Relaxed structures: V3C2

One point defect at a time was put into V3C2: C vacancy; H interstitial. The perfect cell has 40 atoms. Its lattice was held, and the atoms relaxed.

A neutral C vacancy in V3C2 (R-3c), 40-atom cell, relaxed in r2SCAN:
{"group": "R3", "cell": {"a": 10.121, "c": 13.753}, "sites": [["C", "3a", 0, 0, 0.1571], ["C", "3a", 0, 0, 0.3425], ["C", "3a", 0, 0, 0.8341], ["C", "9b", 0.0002, 0.4997, 0.8427], ["C", "9b", 0.0016, 0.501, 0.3433], ["C", "9b", 0.0017, 0.4993, 0.1584], ["C", "9b", 0.1659, 0.8323, 0.9904], ["V", "9b", 0.0009, 0.3392, 0.7499], ["V", "9b", 0.0022, 0.66, 0.2504], ["V", "9b", 0.0026, 0.1727, 0.5845], ["V", "9b", 0.006, 0.8332, 0.0829], ["V", "9b", 0.1609, 0.0005, 0.2501], ["V", "9b", 0.166, 0.1595, 0.7491], ["V", "9b", 0.1674, 0.4952, 0.5836], ["V", "9b", 0.1686, 0.6734, 0.0842]]}

A neutral C vacancy in V3C2 (R-3c), 40-atom cell, relaxed in PBEsol:
{"group": "R3", "cell": {"a": 10.051, "c": 13.696}, "sites": [["C", "3a", 0, 0, 0.1578], ["C", "3a", 0, 0, 0.3415], ["C", "3a", 0, 0, 0.8346], ["C", "9b", 0.0018, 0.4994, 0.1591], ["C", "9b", 0.0023, 0.5014, 0.3424], ["C", "9b", 0.166, 0.8325, 0.9913], ["C", "9b", 0.1665, 0.3335, 0.1753], ["V", "9b", 0.001, 0.3393, 0.75], ["V", "9b", 0.0015, 0.6601, 0.2502], ["V", "9b", 0.0033, 0.1721, 0.584], ["V", "9b", 0.0057, 0.8327, 0.0831], ["V", "9b", 0.1609, 0.0003, 0.25], ["V", "9b", 0.1659, 0.1599, 0.7498], ["V", "9b", 0.1674, 0.495, 0.5836], ["V", "9b", 0.1685, 0.6732, 0.084]]}

A neutral H interstitial in V3C2 (R-3c), 40-atom cell, relaxed in r2SCAN:
{"group": "R-3", "cell": {"a": 10.121, "c": 13.753}, "sites": [["C", "6c", 0, 0, 0.1614], ["C", "6c", 0, 0, 0.3447], ["C", "18f", 0.0001, 0.5001, 0.6566], ["C", "18f", 0.0004, 0.4996, 0.843], ["H", "3a", 0, 0, 0], ["V", "18f", 0.0001, 0.6602, 0.7498], ["V", "18f", 0.0016, 0.8399, 0.2511], ["V", "18f", 0.006, 0.8325, 0.5833], ["V", "18f", 0.0066, 0.1712, 0.0827]]}

A neutral H interstitial in V3C2 (R-3c), 40-atom cell, relaxed in PBEsol:
{"group": "R-3", "cell": {"a": 10.051, "c": 13.696}, "sites": [["C", "6c", 0, 0, 0.1614], ["C", "6c", 0, 0, 0.3436], ["C", "18f", 0, 0.5, 0.6575], ["C", "18f", 0.0003, 0.4997, 0.8423], ["H", "3a", 0, 0, 0], ["V", "18f", 0.0001, 0.6603, 0.75], ["V", "18f", 0.0013, 0.8398, 0.251], ["V", "18f", 0.006, 0.8326, 0.5832], ["V", "18f", 0.0064, 0.1714, 0.0828]]}
